Crystal record: Sr2Mn2VF12 (P-1)

The starting structure is that of Ba2Cu2VF12 (P-1), with Ba replaced by Sr, and Cu replaced by Mn.

Method
VASP relaxed the atoms and the lattice in PBE+U, with PBE PAW potentials (F, V_pv, Mn_pv, Sr_sv), a 520 eV cutoff, Gaussian smearing of 0.05 eV, U = 3.25 eV on V d, U = 3.9 eV on Mn d and 5×4×4 k-points along the computed cell's own vectors. r2SCAN was run once at that geometry, with no U, from the same starting spins. The spins are collinear and spin–orbit coupling is left out, so no moment has an orbital part. An atom's moment is the part within a sphere round it, so the atoms' moments needn't add up to the cell's. In a test, such moments on V to Ni lay typically 0.2 to 0.4 μB from measured ordered moments. In a test, a search of spin orders like the one below ended with antiparallel spins for three in four known antiferromagnets, and with parallel ones for seven in eight ferromagnets.

Computing times, on virtual CPUs of a shared server
Method | k-points | Work | Runs | Total CPU time
PBE+U (VASP) | 5×4×4 | 1 cell of 17 atoms, relaxed | 39 | 50 h
r2SCAN (VASP) | 5×4×4 | 1 cell of 17 atoms, fixed geometry | 1 | 2.4 h
A total includes any relaxation, mostly from another method's geometry, and further runs for band edges, spin states, other properties or references, whose cells and meshes can differ.

The atoms moved far, or the cell changed much in shape, as it relaxed. So its bonds may not be those of the starting structure. The PBE+U formation energy is against the pure elements, each relaxed by the same method but with no U on V or Mn. It includes the fitted corrections of Wang et al. (2021) that the Materials Project uses: −0.462 eV for each F, −1.700 eV for each V and −1.668 eV for each Mn. In a test on known compounds, such values lay typically 0.05 eV per atom from measured enthalpies, and over 0.18 in one case of ten. It doesn't show whether the crystal is stable against other compounds.

Structure
The crystal is triclinic (P-1). Its 17-atom cell in extended XYZ format, in Å:
17
Lattice="6.055 -0.8103 -0.1734 1.4591 6.3717 -0.9038 2.2442 1.075 6.297" pbc="T T T"
F 0.428 1.364 0.054
F 9.33 5.273 5.166
F 2.044 3.449 0.922
F 7.714 3.187 4.298
F 5.432 2.936 0.453
F 4.326 3.7 4.767
F 7.401 5.311 2.183
F 2.358 1.326 3.037
F 5.527 2.175 3.054
F 4.231 4.461 2.166
F 3.553 0.772 0.537
F 6.205 5.864 4.683
V 0.73 3.186 -0.452
Mn 3.768 2.342 1.904
Mn 5.99 4.295 3.316
Sr 3.065 5.888 0.533
Sr 6.693 0.749 4.686

Spin moments in μB, in the same order of atoms:
PBE+U: 0.01 0.01 0.02 0.02 −0.02 −0.02 0.02 0.02 0.04 0.04 0.02 0.02 1.05 4.66 4.66 0.00 0.00
r2SCAN: 0.01 0.01 0.02 0.02 −0.03 −0.03 0.04 0.04 0.05 0.05 0.03 0.03 1.13 4.57 4.57 0.00 0.00

Results
Net spin moment of the 17-atom cell: PBE+U gives 11.00 μB, r2SCAN gives 11.00 μB
Formation energy: PBE+U gives −3.442 eV/atom
Volume: PBE+U gives 15.30 Å³ per atom

In PBE+U the state given has parallel spins, and a gap at the computed k-points. Its spins started with sizes of 3 μB on V and 5 μB on Mn. The crystal was first relaxed from a start with parallel spins, and two other patterns of signs were then tried at that geometry. The first state is the one given. The nearest other had antiparallel spins that don't cancel, with a net moment of 1.00 μB for this cell, and lay 3 meV per atom of Mn or V above it. So small a difference leaves the true order open. The relaxation kept the symmetry of the atoms and their starting spins. Any distortions of under 0.02 Å were then averaged out.